Crystal record: RbAgSc2S4 (P-6m2)

This crystal was derived from RbKSc2S4 (P-6m2) by replacing K by Ag.

Structure relaxed by r2SCAN in our DFT code. Also run on that structure: the hybrid HSE06 (Quantum ESPRESSO). Relaxed separately: PBEsol (our DFT code).

Computing times, on virtual CPUs of a shared AMD EPYC server
Method | k-points | One run
r2SCAN (our DFT code) | 8×8×2 | 31 s on 1 CPU
PBEsol (our DFT code) | 8×8×2 | 17 s on 1 CPU
TPSS (Quantum ESPRESSO) | 8×8×2 | not given
HLE17 (VASP) | 8×8×2 | not given
HSE06 (Quantum ESPRESSO) | 4×4×1 | not given
DSH (VASP) | 4×4×1 | not given
RPA@r2SCAN (VASP) | n/a | not given
HSE06+BSE (VASP) | 9×9×2 | not given
One run is the wall time to compute the 8-atom cell from scratch, at fixed geometry with those k-points, plus any analysis of its bands, orbitals and charges, which differs between methods. One run of DSH (VASP) leaves out the run for its permittivity. The time of a method with +BSE in its name includes its semilocal bands and screening, but not the run whose gap it borrows. The RPA's time for a cell covers about twenty starts of its program, on the primitive cell and several k-meshes, which count as one run.

A machine-learned potential finds that this structure, once disturbed, distorts and gains at least 35 meV per atom. The formation energy's elemental references include the S8 molecule.

The crystal is hexagonal, P-6m2 (No. 187), with a = 3.793 Å, c = 14.048 Å. Its sites are S 2i (2/3, 1/3, 0.3722), 2g (0, 0, 0.1715); Ag 1b (0, 0, 1/2); Sc 2h (1/3, 2/3, 0.2720); Rb 1e (2/3, 1/3, 0). Rb has 6 S at 3.26 Å; Sc has 6 S at 2.60 to 2.61 Å; Ag has 6 S at 2.83 Å.

At 0 K, r2SCAN finds a vibration that is very soft or unstable. The RPA's numerical error is about 5 meV per atom in a crystal with a clear gap and 15 in one without, or at times three times that, so it doesn't resolve smaller differences. In RPA@r2SCAN (VASP), at the r2SCAN geometry, this crystal's formation energy from the elements is −1.755 eV/atom.

Band gap (eV): r2SCAN gives 2.07, HSE06 gives 2.75, PBEsol gives 1.59
Formation energy (eV/atom): r2SCAN gives −1.712, PBEsol gives −1.490
Volume per atom (Å³): r2SCAN gives 21.88, PBEsol gives 21.01
Mean static permittivity: r2SCAN gives 20.2, PBEsol gives 21.5
Harmonic-mean electron mass (m_e): r2SCAN gives 0.907, PBEsol gives 0.864
Long-wavelength refractive index: r2SCAN gives 2.48, PBEsol gives 2.69

In r2SCAN the gap is indirect; the valence edge is mainly S p; the conduction edge is mainly Sc d. HLE17 in the program VASP disagrees on the harmonic-mean electron mass, giving 1.191 m_e. Excitons were added by the Bethe-Salpeter equation (HSE06+BSE, in VASP), on r2SCAN bands moved rigidly to the gap of HSE06. In tests, such excitons' binding energies lay 10 to 90% above those of published calculations. The ions are held still. In a polar crystal their screening weakens the real binding, at times severalfold if it is well under 1 eV. The equation's k-mesh and limited bands can put its refractive index 5% off, or 10% near the absorption edge. HSE06's gap is often 1 to 3 eV too narrow in a wide-gap crystal, and about 1 eV in a thin film, which puts the excitons too low by as much, and an index up to 15% too high. In HSE06+BSE, the lowest direct exciton's binding energy is 0.38 eV and the mean refractive index at 589 nm is 2.83. The binding energy counts from the smallest direct gap, and that exciton is dark or weak.